Relaxed structures from a DFT study of Y on Si's site in Si (Fd-3m)

They can include metastable forms and reference structures, such as a clean host or a free molecule. Learned potentials proposed many of the starting structures, and made any amorphous part.

A periodic cell (Si53Y, charge -1), relaxed in r2SCAN:
54
Lattice="8.1665 -8.1665 0 8.1665 0 8.1665 0 -8.1665 8.1665" pbc="T T T"
Y 9.261 -7.895 1.452
Si 7.381 -6.008 1.977
Si 4.701 -3.342 1.991
Si 2.863 -1.498 2.829
Si 6.086 -7.41 3.348
Si 8.784 -10.235 3.442
Si 3.39 -4.739 3.382
Si 7.442 -8.777 4.71
Si 4.727 -6.116 4.729
Si 10.14 -6.075 4.713
Si 7.477 -3.363 4.728
Si 2.03 -3.415 4.785
Si 4.782 -0.662 4.79
Si 6.104 -10.185 6.074
Si 11.565 -10.199 6.133
Si 8.824 -7.461 6.102
Si 3.361 -7.425 6.095
Si 6.098 -4.736 6.08
Si 8.854 -12.961 6.152
Si 7.466 -11.553 7.43
Si 4.745 -8.792 7.408
Si 7.455 -6.095 7.449
Si 12.921 -6.104 7.431
Si 10.157 -3.392 7.406
Si 10.191 -8.828 7.46
Si 1.954 -6.215 7.513
Si 4.756 -3.394 7.482
Si 7.592 -0.604 7.512
Si 3.361 -10.171 8.728
Si 6.055 -12.863 8.791
Si 11.524 -12.944 8.76
Si 8.817 -10.194 8.812
Si 14.308 -10.164 8.76
Si 6.105 -7.476 8.819
Si 11.559 -7.456 8.81
Si 8.836 -4.746 8.819
Si 10.19 -11.568 10.149
Si 12.938 -8.824 10.147
Si 7.464 -8.837 10.185
Si 4.736 -6.097 10.152
Si 10.198 -6.106 10.182
Si 7.459 -3.375 10.152
Si 8.779 -12.884 11.518
Si 14.281 -12.921 11.546
Si 11.545 -10.177 11.499
Si 8.829 -7.469 11.548
Si 11.596 -15.591 11.614
Si 6.092 -10.195 11.551
Si 12.903 -11.539 12.866
Si 10.2 -8.834 12.896
Si 7.472 -6.11 12.917
Si 11.551 -12.91 14.239
Si 14.332 -15.658 14.329
Si 8.797 -10.172 14.257

A periodic cell (Si53Y, charge +1), relaxed in r2SCAN:
54
Lattice="8.1665 -8.1665 0 8.1665 0 8.1665 0 -8.1665 8.1665" pbc="T T T"
Y 8.845 -7.482 1.724
Si 4.768 -3.403 2.09
Si 6.977 -5.616 2.286
Si 2.545 -1.183 2.279
Si 8.865 -10.306 3.391
Si 6.023 -7.466 3.391
Si 3.376 -4.791 3.409
Si 10.164 -6.171 4.648
Si 7.529 -8.803 4.653
Si 4.703 -6.127 4.82
Si 2.042 -3.46 4.819
Si 7.487 -3.338 4.823
Si 4.828 -0.677 4.822
Si 6.144 -10.188 6.002
Si 11.583 -10.219 6.114
Si 8.847 -7.485 6.085
Si 6.112 -4.751 6.114
Si 8.853 -13 6.164
Si 3.33 -7.48 6.168
Si 7.516 -11.508 7.39
Si 4.821 -8.821 7.393
Si 10.211 -8.845 7.437
Si 7.486 -6.122 7.437
Si 12.876 -6.148 7.39
Si 10.185 -3.46 7.389
Si 4.763 -3.403 7.487
Si 1.908 -6.253 7.596
Si 7.618 -0.551 7.599
Si 6.031 -12.829 8.636
Si 3.504 -10.308 8.638
Si 11.534 -12.964 8.767
Si 8.841 -10.185 8.811
Si 14.325 -10.175 8.768
Si 6.147 -7.494 8.81
Si 11.55 -7.474 8.81
Si 8.857 -4.783 8.81
Si 10.217 -11.556 10.131
Si 12.92 -8.852 10.131
Si 4.776 -6.117 10.13
Si 7.48 -3.413 10.132
Si 7.498 -8.835 10.184
Si 10.199 -6.134 10.184
Si 14.302 -12.941 11.522
Si 11.56 -10.196 11.523
Si 11.671 -15.676 11.554
Si 8.827 -12.83 11.557
Si 6.155 -10.177 11.577
Si 8.849 -7.485 11.564
Si 12.931 -11.569 12.842
Si 10.213 -8.849 12.909
Si 7.484 -6.121 12.908
Si 11.549 -12.952 14.164
Si 14.367 -15.656 14.334
Si 8.844 -10.135 14.333

A periodic cell (Si53Y, atomic moments summing to 0.5 μB), relaxed in r2SCAN:
54
Lattice="8.1665 -8.1665 0 8.1665 0 8.1665 0 -8.1665 8.1665" pbc="T T T"
Y 9.109 -7.75 1.593
Si 7.231 -5.862 2.04
Si 4.636 -3.274 2.05
Si 2.78 -1.409 2.614
Si 8.834 -10.3 3.444
Si 6.086 -7.445 3.351
Si 3.374 -4.758 3.404
Si 7.495 -8.799 4.689
Si 4.743 -6.12 4.744
Si 10.163 -6.128 4.689
Si 7.481 -3.377 4.743
Si 2.019 -3.472 4.844
Si 4.834 -0.654 4.844
Si 6.125 -10.189 6.043
Si 11.578 -10.215 6.127
Si 8.843 -7.478 6.099
Si 3.355 -7.432 6.101
Si 6.108 -4.745 6.09
Si 8.84 -12.999 6.203
Si 7.467 -11.538 7.435
Si 4.785 -8.781 7.377
Si 7.472 -6.109 7.439
Si 12.905 -6.102 7.435
Si 10.146 -3.424 7.374
Si 10.205 -8.841 7.456
Si 4.766 -3.403 7.486
Si 1.954 -6.25 7.564
Si 7.619 -0.601 7.561
Si 3.367 -10.172 8.624
Si 11.537 -12.956 8.768
Si 5.978 -12.783 8.769
Si 8.829 -10.195 8.816
Si 14.321 -10.177 8.769
Si 6.128 -7.483 8.814
Si 11.56 -7.466 8.814
Si 8.847 -4.765 8.812
Si 10.21 -11.567 10.142
Si 12.936 -8.843 10.142
Si 4.764 -6.107 10.147
Si 7.475 -3.4 10.149
Si 7.481 -8.835 10.186
Si 10.199 -6.119 10.184
Si 8.812 -12.887 11.518
Si 14.3 -12.937 11.547
Si 11.554 -10.186 11.508
Si 11.663 -15.635 11.611
Si 6.117 -10.176 11.571
Si 8.837 -7.474 11.558
Si 12.918 -11.553 12.854
Si 10.208 -8.84 12.898
Si 7.483 -6.12 12.932
Si 11.554 -12.928 14.207
Si 8.801 -10.163 14.262
Si 14.365 -15.645 14.372

A periodic cell (Si53Y, atomic moments summing to 0.4 μB), relaxed in r2SCAN:
54
Lattice="8.1665 -8.1665 0 8.1665 0 8.1665 0 -8.1665 8.1665" pbc="T T T"
Y 8.829 -7.481 1.617
Si 4.767 -3.41 1.99
Si 6.983 -5.614 2.381
Si 2.532 -1.16 2.355
Si 8.842 -10.291 3.408
Si 6.038 -7.492 3.411
Si 3.4 -4.767 3.379
Si 7.51 -8.823 4.695
Si 10.189 -6.148 4.694
Si 4.709 -6.131 4.789
Si 2.037 -3.454 4.786
Si 7.493 -3.347 4.788
Si 4.82 -0.673 4.784
Si 6.13 -10.203 6.046
Si 8.881 -12.993 6.148
Si 11.583 -10.218 6.097
Si 8.849 -7.484 6.099
Si 6.113 -4.751 6.099
Si 3.338 -7.453 6.153
Si 7.519 -11.547 7.396
Si 10.217 -8.854 7.443
Si 4.785 -8.816 7.398
Si 12.911 -6.157 7.393
Si 7.48 -6.117 7.443
Si 10.18 -3.423 7.395
Si 4.764 -3.402 7.473
Si 1.933 -6.228 7.574
Si 7.593 -0.575 7.569
Si 6.07 -12.877 8.672
Si 3.465 -10.271 8.678
Si 11.544 -12.955 8.762
Si 8.841 -10.2 8.81
Si 14.318 -10.183 8.762
Si 6.133 -7.494 8.81
Si 11.563 -7.477 8.808
Si 8.856 -4.769 8.808
Si 10.225 -11.562 10.139
Si 12.929 -8.858 10.137
Si 4.77 -6.109 10.137
Si 7.475 -3.404 10.138
Si 7.488 -8.846 10.181
Si 10.206 -6.126 10.179
Si 14.311 -12.946 11.53
Si 6.125 -10.21 11.544
Si 11.555 -10.188 11.532
Si 8.847 -7.486 11.549
Si 11.658 -15.645 11.573
Si 8.859 -12.843 11.577
Si 12.932 -11.568 12.849
Si 10.205 -8.839 12.917
Si 7.493 -6.129 12.916
Si 11.567 -12.934 14.209
Si 14.357 -15.684 14.314
Si 8.819 -10.144 14.317

A periodic cell (Si127Y, charge -1), relaxed in r2SCAN:
128
Lattice="10.8887 -10.8887 0 10.8887 0 10.8887 0 -10.8887 10.8887" pbc="T T T"
Y 11.998 -10.635 1.415
Si 10.115 -8.749 2.026
Si 7.468 -6.103 2.047
Si 4.744 -3.384 2.022
Si 2.872 -1.508 2.834
Si 8.821 -10.145 3.398
Si 6.115 -7.479 3.408
Si 3.402 -4.755 3.403
Si 11.526 -12.975 3.455
Si 10.19 -11.52 4.748
Si 7.461 -8.84 4.78
Si 12.885 -8.826 4.751
Si 4.751 -6.125 4.762
Si 10.203 -6.098 4.779
Si 2.039 -3.425 4.798
Si 7.486 -3.386 4.763
Si 4.789 -0.675 4.799
Si 8.851 -12.925 6.107
Si 14.292 -12.929 6.14
Si 6.118 -10.204 6.126
Si 11.569 -10.207 6.137
Si 3.395 -7.484 6.133
Si 8.838 -7.475 6.126
Si 6.12 -4.758 6.122
Si 11.58 -15.681 6.171
Si 10.206 -14.289 7.477
Si 7.486 -11.57 7.474
Si 12.935 -11.571 7.497
Si 4.764 -8.85 7.473
Si 10.201 -8.838 7.486
Si 15.654 -8.842 7.479
Si 2.033 -6.157 7.528
Si 7.48 -6.119 7.493
Si 12.932 -6.124 7.475
Si 4.763 -3.4 7.498
Si 10.21 -3.405 7.469
Si 7.52 -0.671 7.53
Si 8.845 -15.644 8.842
Si 6.125 -12.929 8.843
Si 11.562 -12.929 8.847
Si 3.4 -10.167 8.837
Si 8.844 -10.21 8.846
Si 14.293 -10.199 8.847
Si 6.112 -7.483 8.847
Si 11.573 -7.483 8.846
Si 8.845 -4.753 8.847
Si 11.582 -18.415 8.889
Si 14.292 -15.657 8.857
Si 17.02 -12.93 8.857
Si 10.205 -17.013 10.198
Si 7.478 -14.296 10.206
Si 12.924 -14.291 10.208
Si 10.202 -11.571 10.211
Si 15.655 -11.561 10.208
Si 4.769 -11.534 10.171
Si 2.009 -8.916 10.248
Si 7.482 -8.844 10.203
Si 12.933 -8.84 10.21
Si 18.377 -8.842 10.199
Si 4.77 -6.116 10.222
Si 10.207 -6.121 10.204
Si 15.659 -6.117 10.206
Si 7.478 -3.409 10.221
Si 12.898 -3.409 10.169
Si 10.284 -0.654 10.244
Si 14.276 -18.38 11.521
Si 3.408 -12.937 11.479
Si 19.743 -12.915 11.519
Si 8.797 -18.321 11.558
Si 6.122 -15.653 11.575
Si 11.566 -15.659 11.569
Si 17.018 -15.656 11.576
Si 8.837 -12.933 11.57
Si 14.29 -12.927 11.566
Si 6.125 -10.21 11.572
Si 11.566 -10.204 11.569
Si 17.023 -10.204 11.569
Si 8.847 -7.485 11.569
Si 14.296 -7.477 11.569
Si 11.573 -4.764 11.571
Si 12.926 -17.031 12.92
Si 10.207 -14.29 12.926
Si 15.654 -14.29 12.925
Si 7.484 -11.572 12.935
Si 12.929 -11.566 12.929
Si 18.397 -11.563 12.919
Si 4.756 -8.828 12.902
Si 10.206 -8.845 12.934
Si 15.655 -8.845 12.925
Si 7.49 -6.127 12.94
Si 12.936 -6.123 12.934
Si 10.192 -3.394 12.901
Si 14.337 -21.053 14.345
Si 17.012 -18.385 14.299
Si 11.511 -18.346 14.287
Si 14.283 -15.656 14.277
Si 8.841 -15.639 14.298
Si 19.747 -15.649 14.299
Si 6.114 -12.929 14.291
Si 11.564 -12.927 14.291
Si 17.021 -12.92 14.276
Si 8.844 -10.209 14.297
Si 14.291 -10.202 14.291
Si 11.572 -7.482 14.296
Si 15.649 -17.01 15.641
Si 12.93 -14.292 15.644
Si 18.372 -14.287 15.642
Si 15.656 -11.568 15.645
Si 10.211 -11.562 15.658
Si 7.484 -8.855 15.666
Si 12.925 -8.849 15.657
Si 10.217 -6.122 15.664
Si 14.288 -18.376 16.998
Si 19.741 -18.378 17.017
Si 11.567 -15.645 17.014
Si 17.011 -15.65 17.008
Si 8.846 -12.921 17.022
Si 14.285 -12.922 17.007
Si 11.571 -10.208 17.031
Si 17.043 -21.106 17.063
Si 18.374 -17.011 18.368
Si 15.648 -14.285 18.365
Si 12.934 -11.571 18.388
Si 10.209 -8.846 18.392
Si 17.008 -18.371 19.731
Si 14.292 -15.653 19.73
Si 11.531 -12.931 19.721
Si 19.78 -21.109 19.78

A periodic cell (Si127Y, charge -1), relaxed in r2SCAN:
128
Lattice="10.8887 -10.8887 0 10.8887 0 10.8887 0 -10.8887 10.8887" pbc="T T T"
Si 10.124 -8.761 2.031
Si 7.47 -6.107 2.038
Si 4.752 -3.39 2.02
Si 2.859 -1.496 2.832
Si 11.523 -12.979 3.448
Si 8.827 -10.156 3.391
Si 6.119 -7.476 3.402
Si 3.396 -4.754 3.395
Si 10.187 -11.534 4.755
Si 7.468 -8.842 4.776
Si 12.896 -8.825 4.755
Si 4.753 -6.117 4.763
Si 10.205 -6.104 4.776
Si 2.028 -3.43 4.794
Si 7.479 -3.39 4.763
Si 4.792 -0.666 4.793
Si 8.848 -12.925 6.116
Si 14.288 -12.926 6.122
Si 6.121 -10.203 6.125
Si 11.567 -10.205 6.129
Si 3.397 -7.479 6.128
Si 8.839 -7.476 6.124
Si 6.117 -4.755 6.124
Si 11.569 -15.687 6.164
Si 10.206 -14.292 7.482
Si 7.487 -11.568 7.482
Si 12.932 -11.57 7.49
Si 4.768 -8.844 7.473
Si 10.202 -8.84 7.485
Si 15.655 -8.844 7.482
Si 2.032 -6.151 7.522
Si 7.48 -6.118 7.488
Si 12.93 -6.125 7.482
Si 4.758 -3.395 7.491
Si 10.206 -3.406 7.474
Si 7.515 -0.669 7.523
Si 8.848 -15.646 8.845
Si 6.128 -12.93 8.844
Si 11.566 -12.93 8.845
Si 3.401 -10.168 8.836
Si 8.846 -10.207 8.847
Si 14.293 -10.204 8.845
Si 6.119 -7.48 8.845
Si 11.569 -7.484 8.846
Si 8.843 -4.757 8.846
Si 11.588 -18.409 8.89
Si 14.289 -15.652 8.85
Si 17.016 -12.926 8.851
Si 10.207 -17.014 10.203
Si 7.483 -14.295 10.208
Si 12.927 -14.29 10.21
Si 10.207 -11.569 10.209
Si 15.653 -11.564 10.211
Si 4.767 -11.541 10.176
Si 2.041 -8.888 10.244
Si 7.483 -8.842 10.206
Si 12.932 -8.845 10.209
Si 18.376 -8.845 10.203
Si 4.771 -6.11 10.215
Si 10.205 -6.122 10.206
Si 15.658 -6.12 10.209
Si 7.473 -3.409 10.215
Si 12.902 -3.405 10.177
Si 10.25 -0.679 10.244
Si 14.287 -18.367 11.534
Si 3.418 -12.944 11.491
Si 19.73 -12.925 11.534
Si 8.805 -18.331 11.559
Si 11.565 -15.653 11.568
Si 17.015 -15.652 11.574
Si 6.125 -15.65 11.571
Si 8.843 -12.929 11.567
Si 14.291 -12.928 11.569
Si 6.126 -10.207 11.569
Si 11.569 -10.206 11.57
Si 17.016 -10.203 11.569
Si 8.846 -7.484 11.571
Si 14.293 -7.48 11.568
Si 11.569 -4.765 11.569
Y 12 -21.527 12.24
Si 12.926 -17.024 12.923
Si 10.207 -14.288 12.93
Si 15.652 -14.29 12.933
Si 7.489 -11.568 12.934
Si 12.93 -11.567 12.934
Si 18.386 -11.564 12.923
Si 4.767 -8.821 12.91
Si 10.208 -8.845 12.934
Si 15.652 -8.844 12.93
Si 7.488 -6.125 12.937
Si 12.93 -6.126 12.934
Si 10.184 -3.405 12.91
Si 14.341 -21.05 14.337
Si 11.518 -18.352 14.28
Si 17.019 -18.378 14.298
Si 14.282 -15.655 14.285
Si 19.741 -15.656 14.298
Si 8.839 -15.644 14.291
Si 6.116 -12.922 14.283
Si 11.566 -12.928 14.293
Si 17.017 -12.92 14.284
Si 8.845 -10.204 14.295
Si 14.291 -10.203 14.294
Si 11.567 -7.483 14.295
Si 15.651 -17.011 15.647
Si 18.373 -14.288 15.647
Si 12.931 -14.289 15.654
Si 10.208 -11.564 15.657
Si 15.652 -11.569 15.654
Si 7.492 -8.847 15.668
Si 12.927 -8.846 15.658
Si 10.209 -6.129 15.669
Si 14.288 -18.375 17.005
Si 19.744 -18.381 17.026
Si 17.014 -15.652 17.011
Si 11.566 -15.646 17.015
Si 8.842 -12.923 17.017
Si 14.284 -12.922 17.018
Si 11.57 -10.208 17.023
Si 17.05 -21.096 17.051
Si 18.375 -17.012 18.374
Si 15.651 -14.288 18.371
Si 12.929 -11.566 18.391
Si 10.214 -8.852 18.399
Si 17.009 -18.373 19.733
Si 14.292 -15.653 19.732
Si 11.53 -12.927 19.725
Si 19.772 -21.113 19.779

A periodic cell (Si127Y, charge +1), relaxed in r2SCAN:
128
Lattice="10.8887 -10.8887 0 10.8887 0 10.8887 0 -10.8887 10.8887" pbc="T T T"
Y 11.57 -10.208 1.595
Si 7.452 -6.089 2.049
Si 4.799 -3.436 2.049
Si 9.734 -8.372 2.322
Si 2.515 -1.153 2.319
Si 11.577 -13.006 3.421
Si 8.774 -10.203 3.421
Si 6.112 -7.485 3.397
Si 3.403 -4.777 3.397
Si 10.235 -11.545 4.74
Si 12.908 -8.872 4.74
Si 7.44 -8.829 4.809
Si 4.76 -6.128 4.773
Si 10.191 -6.078 4.808
Si 2.059 -3.45 4.811
Si 7.492 -3.397 4.773
Si 4.813 -0.698 4.81
Si 8.849 -12.93 6.083
Si 14.3 -12.937 6.135
Si 11.57 -10.208 6.136
Si 3.397 -7.491 6.13
Si 8.841 -7.478 6.135
Si 6.126 -4.763 6.122
Si 11.566 -15.686 6.151
Si 6.092 -10.211 6.15
Si 10.212 -14.278 7.462
Si 7.501 -11.566 7.46
Si 12.938 -11.575 7.487
Si 15.639 -8.851 7.461
Si 4.742 -8.845 7.511
Si 10.203 -8.841 7.488
Si 2.044 -6.147 7.511
Si 7.48 -6.117 7.496
Si 12.927 -6.14 7.46
Si 4.772 -3.409 7.495
Si 10.208 -3.381 7.51
Si 7.509 -0.681 7.511
Si 14.294 -15.657 8.849
Si 8.842 -15.634 8.816
Si 6.144 -12.934 8.815
Si 11.564 -12.927 8.841
Si 8.85 -10.215 8.841
Si 14.289 -10.201 8.841
Si 11.577 -7.489 8.841
Si 11.597 -18.412 8.879
Si 17.02 -12.931 8.85
Si 3.365 -10.18 8.879
Si 6.12 -7.484 8.85
Si 8.847 -4.758 8.851
Si 10.232 -16.979 10.159
Si 7.492 -14.284 10.197
Si 12.932 -14.286 10.198
Si 10.211 -11.567 10.207
Si 15.649 -11.569 10.197
Si 4.798 -11.546 10.159
Si 18.341 -8.87 10.158
Si 7.492 -8.847 10.198
Si 12.93 -8.848 10.209
Si 4.777 -6.112 10.214
Si 10.209 -6.129 10.198
Si 15.647 -6.13 10.197
Si 7.473 -3.415 10.215
Si 12.908 -3.437 10.158
Si 1.992 -8.896 10.305
Si 10.258 -0.63 10.306
Si 8.732 -18.26 11.427
Si 3.517 -13.045 11.426
Si 14.294 -18.371 11.535
Si 6.125 -15.651 11.54
Si 19.734 -12.932 11.534
Si 17.014 -15.653 11.577
Si 11.563 -15.637 11.56
Si 8.849 -12.929 11.564
Si 14.285 -12.922 11.561
Si 6.14 -10.215 11.561
Si 11.57 -10.208 11.57
Si 16.999 -10.2 11.56
Si 8.856 -7.493 11.56
Si 14.292 -7.486 11.565
Si 11.577 -4.778 11.561
Si 12.944 -16.997 12.899
Si 10.212 -14.28 12.928
Si 15.645 -14.284 12.918
Si 7.498 -11.566 12.929
Si 12.93 -11.567 12.93
Si 18.359 -11.581 12.899
Si 4.78 -8.835 12.899
Si 10.211 -8.848 12.93
Si 15.643 -8.849 12.929
Si 7.495 -6.133 12.918
Si 12.929 -6.135 12.929
Si 10.196 -3.418 12.898
Si 14.368 -21.104 14.31
Si 17.025 -18.38 14.284
Si 11.566 -18.301 14.31
Si 19.742 -15.663 14.284
Si 8.847 -15.637 14.285
Si 14.287 -15.641 14.285
Si 6.141 -12.93 14.285
Si 11.57 -12.923 14.294
Si 17.003 -12.925 14.285
Si 8.855 -10.208 14.294
Si 14.286 -10.207 14.294
Si 11.571 -7.492 14.294
Si 15.657 -17.01 15.624
Si 18.372 -14.295 15.624
Si 12.93 -14.283 15.653
Si 10.214 -11.564 15.659
Si 15.645 -11.568 15.654
Si 12.926 -8.852 15.659
Si 7.494 -8.848 15.653
Si 10.21 -6.133 15.654
Si 17.048 -21.093 17.039
Si 14.293 -18.375 16.971
Si 19.744 -18.382 17.018
Si 17.014 -15.652 16.995
Si 11.574 -15.619 17.037
Si 8.855 -12.923 17.02
Si 14.284 -12.923 17.02
Si 11.57 -10.208 17.029
Si 18.374 -17.012 18.356
Si 15.655 -14.293 18.357
Si 12.928 -11.567 18.396
Si 10.211 -8.849 18.395
Si 16.995 -18.369 19.704
Si 14.296 -15.672 19.703
Si 19.775 -21.124 19.767
Si 11.541 -12.892 19.768

A periodic cell (Si127Y, atomic moments summing to 0.4 μB), relaxed in r2SCAN:
128
Lattice="10.8887 -10.8887 0 10.8887 0 10.8887 0 -10.8887 10.8887" pbc="T T T"
Y 11.832 -10.477 1.513
Si 4.737 -3.378 2.039
Si 9.974 -8.612 2.083
Si 7.435 -6.074 2.054
Si 2.752 -1.391 2.65
Si 8.814 -10.167 3.395
Si 6.116 -7.481 3.406
Si 3.391 -4.765 3.404
Si 11.548 -13.011 3.467
Si 10.205 -11.534 4.752
Si 7.464 -8.84 4.79
Si 12.895 -8.842 4.752
Si 4.757 -6.121 4.771
Si 10.201 -6.102 4.788
Si 2.04 -3.459 4.832
Si 7.482 -3.395 4.771
Si 4.819 -0.68 4.83
Si 8.845 -12.928 6.105
Si 14.293 -12.932 6.143
Si 6.109 -10.202 6.135
Si 11.569 -10.207 6.138
Si 3.393 -7.479 6.134
Si 8.842 -7.48 6.131
Si 6.121 -4.76 6.128
Si 11.561 -15.697 6.186
Si 10.202 -14.282 7.485
Si 7.491 -11.562 7.473
Si 12.931 -11.57 7.5
Si 4.755 -8.841 7.486
Si 10.202 -8.841 7.493
Si 15.642 -8.842 7.485
Si 2.037 -6.158 7.539
Si 7.481 -6.12 7.494
Si 12.923 -6.13 7.473
Si 4.766 -3.404 7.502
Si 10.201 -3.396 7.485
Si 7.518 -0.676 7.538
Si 8.837 -15.637 8.841
Si 6.135 -12.93 8.833
Si 3.384 -10.169 8.85
Si 6.117 -7.482 8.849
Si 8.843 -4.757 8.849
Si 11.585 -18.418 8.905
Si 14.292 -15.655 8.862
Si 11.564 -12.93 8.854
Si 17.017 -12.931 8.862
Si 8.846 -10.21 8.85
Si 14.29 -10.203 8.855
Si 11.572 -7.485 8.85
Si 10.208 -16.996 10.191
Si 7.478 -14.286 10.214
Si 12.928 -14.291 10.215
Si 10.207 -11.567 10.216
Si 15.652 -11.566 10.215
Si 4.784 -11.531 10.163
Si 7.483 -8.844 10.207
Si 12.927 -8.846 10.217
Si 18.357 -8.847 10.192
Si 4.776 -6.114 10.223
Si 10.205 -6.122 10.207
Si 15.647 -6.118 10.215
Si 7.475 -3.416 10.223
Si 12.892 -3.423 10.161
Si 2.02 -8.907 10.285
Si 10.265 -0.659 10.282
Si 3.431 -12.96 11.437
Si 14.287 -18.369 11.543
Si 8.733 -18.26 11.509
Si 19.731 -12.927 11.543
Si 17.014 -15.654 11.585
Si 6.102 -15.63 11.573
Si 11.559 -15.648 11.572
Si 8.845 -12.93 11.573
Si 14.286 -12.924 11.572
Si 6.131 -10.212 11.573
Si 11.567 -10.206 11.578
Si 17.01 -10.198 11.572
Si 8.85 -7.489 11.569
Si 14.291 -7.484 11.574
Si 11.573 -4.771 11.572
Si 12.928 -17.013 12.921
Si 10.207 -14.285 12.938
Si 15.647 -14.286 12.932
Si 7.495 -11.565 12.938
Si 12.928 -11.567 12.939
Si 18.376 -11.568 12.921
Si 4.772 -8.829 12.912
Si 10.206 -8.845 12.938
Si 15.647 -8.846 12.938
Si 7.491 -6.13 12.935
Si 12.926 -6.134 12.937
Si 10.191 -3.411 12.912
Si 17.021 -18.379 14.302
Si 11.528 -18.341 14.283
Si 19.74 -15.659 14.302
Si 8.841 -15.642 14.294
Si 14.282 -15.649 14.287
Si 6.126 -12.92 14.292
Si 11.566 -12.925 14.3
Si 17.01 -12.921 14.286
Si 8.849 -10.204 14.305
Si 14.286 -10.204 14.3
Si 11.565 -7.488 14.304
Si 14.37 -21.075 14.355
Si 15.651 -17.007 15.641
Si 18.368 -14.29 15.641
Si 12.927 -14.289 15.656
Si 10.209 -11.564 15.666
Si 15.65 -11.567 15.656
Si 7.491 -8.848 15.672
Si 12.926 -8.847 15.665
Si 10.208 -6.13 15.672
Si 14.289 -18.373 16.994
Si 19.741 -18.38 17.033
Si 11.563 -15.638 17.023
Si 17.01 -15.65 17.011
Si 8.84 -12.92 17.023
Si 14.283 -12.923 17.015
Si 11.568 -10.206 17.031
Si 17.056 -21.089 17.073
Si 18.37 -17.009 18.374
Si 15.648 -14.287 18.368
Si 12.929 -11.569 18.392
Si 10.212 -8.85 18.405
Si 16.998 -18.365 19.73
Si 14.292 -15.663 19.721
Si 11.527 -12.913 19.738
Si 19.778 -21.112 19.792

A periodic cell (Si53Y, charge -1), relaxed in r2SCAN:
54
Lattice="8.1665 -8.1665 0 8.1665 0 8.1665 0 -8.1665 8.1665" pbc="T T T"
Y 8.16 -8.155 0.563
Si 7.531 -5.984 2.046
Si 4.841 -3.368 2.041
Si 2.194 -0.688 2.005
Si 8.937 -10.19 3.352
Si 6.188 -7.431 3.358
Si 3.458 -4.749 3.385
Si 7.551 -8.824 4.693
Si 4.787 -6.151 4.74
Si 10.267 -6.118 4.724
Si 2.056 -3.417 4.738
Si 7.553 -3.377 4.804
Si 4.824 -0.659 4.793
Si 8.911 -12.96 6.123
Si 6.19 -10.182 6.077
Si 11.593 -10.22 6.102
Si 3.407 -7.459 6.127
Si 8.899 -7.477 6.089
Si 6.153 -4.782 6.104
Si 6.765 -1.447 6.657
Si 7.537 -11.562 7.435
Si 4.807 -8.838 7.433
Si 10.24 -8.852 7.451
Si 1.872 -6.324 7.506
Si 7.522 -6.138 7.451
Si 12.981 -6.073 7.498
Si 4.682 -3.524 7.456
Si 10.305 -3.405 7.494
Si 11.464 -13.075 8.78
Si 14.194 -10.346 8.81
Si 8.886 -10.214 8.829
Si 6.157 -7.49 8.827
Si 11.605 -7.478 8.812
Si 8.895 -4.773 8.812
Si 6.171 -12.87 8.857
Si 3.504 -10.213 8.851
Si 10.243 -11.604 10.165
Si 7.522 -8.852 10.184
Si 12.979 -8.835 10.167
Si 4.764 -6.137 10.163
Si 10.256 -6.12 10.192
Si 7.534 -3.401 10.166
Si 14.317 -12.939 11.516
Si 11.609 -10.22 11.52
Si 11.614 -15.665 11.572
Si 8.895 -12.907 11.599
Si 6.188 -10.189 11.605
Si 8.885 -7.489 11.55
Si 12.989 -11.555 12.886
Si 10.276 -8.842 12.893
Si 7.531 -6.098 12.89
Si 14.322 -15.577 14.28
Si 11.632 -12.916 14.264
Si 8.972 -10.217 14.289

A periodic cell (Si53Y, charge +1), relaxed in r2SCAN:
54
Lattice="8.1665 -8.1665 0 8.1665 0 8.1665 0 -8.1665 8.1665" pbc="T T T"
Si 2.015 -0.554 1.911
Si 4.742 -3.42 2.053
Si 7.092 -6.099 2.432
Si 8.811 -10.049 3.311
Si 3.313 -4.724 3.399
Si 5.878 -7.567 3.635
Si 1.991 -3.242 4.665
Si 4.77 -0.651 4.744
Si 7.43 -8.869 4.825
Si 10.203 -6.176 4.764
Si 7.465 -3.401 4.761
Si 4.514 -5.998 4.999
Si 8.893 -12.89 5.964
Si 6.13 -10.33 6.143
Si 11.58 -10.183 6.104
Si 8.822 -7.501 6.142
Si 3.331 -7.797 6.168
Si 6.13 -4.727 6.182
Si 2.745 -5.66 6.766
Si 7.528 -11.677 7.515
Si 4.795 -8.981 7.54
Si 10.2 -8.865 7.476
Si 12.909 -6.179 7.469
Si 7.48 -6.13 7.5
Si 10.188 -3.416 7.483
Si 4.845 -3.264 7.51
Si 7.604 -0.542 7.51
Y 8.998 -14.686 8.683
Si 11.701 -12.888 8.802
Si 8.844 -10.24 8.832
Si 6.118 -7.516 8.835
Si 6.086 -13.001 8.87
Si 3.348 -10.243 8.894
Si 14.371 -10.065 8.851
Si 11.537 -7.502 8.859
Si 8.821 -4.749 8.859
Si 10.164 -11.657 10.158
Si 7.472 -8.885 10.189
Si 12.868 -8.867 10.233
Si 4.778 -6.148 10.201
Si 10.176 -6.13 10.198
Si 7.48 -3.344 10.194
Si 11.557 -15.68 11.545
Si 14.31 -12.921 11.535
Si 11.538 -10.314 11.55
Si 8.828 -7.515 11.544
Si 8.812 -12.983 11.604
Si 6.105 -10.22 11.568
Si 12.912 -11.644 12.927
Si 10.128 -8.968 12.86
Si 7.469 -6.151 12.894
Si 14.306 -15.682 14.291
Si 11.538 -12.969 14.307
Si 8.792 -10.219 14.335
